Relaxed structures: InGaPSb

Shear strain was applied to InGaPSb between [1-100] and [11-20]. The strain is the decrease of the right angle between them, in hundredths of a radian. Indices refer to the conventional cell of the ordered crystal (P3m1). Only the atoms relaxed in the strained cells.

InGaPSb (P3m1), +1.5% shear strain between [1-100] and [11-20], relaxed in PBEsol (VASP):
4
Lattice="3.6517 2.1265 0 -3.6202 2.0719 0 0 0 7.0683" pbc="T T T"
Sb 1.227 2.089 2.499
In 0 0.001 3.745
P 0 0.012 6.283
Ga 1.228 2.114 6.911

InGaPSb (P3m1), +3% shear strain between [1-100] and [11-20], relaxed in PBEsol (VASP):
4
Lattice="3.6674 2.1538 0 -3.6045 2.0447 0 0 0 7.0683" pbc="T T T"
Sb 1.244 2.076 2.498
In 0.063 4.197 3.745
P -0.001 0.027 6.283
Ga 1.244 2.133 6.911

InGaPSb (P3m1), +4.5% shear strain between [1-100] and [11-20], relaxed in PBEsol (VASP):
4
Lattice="3.6832 2.181 0 -3.5887 2.0174 0 0 0 7.0683" pbc="T T T"
Sb 1.26 2.064 2.498
In 0.094 4.196 3.746
P -0.002 0.042 6.284
Ga 1.261 2.149 6.91
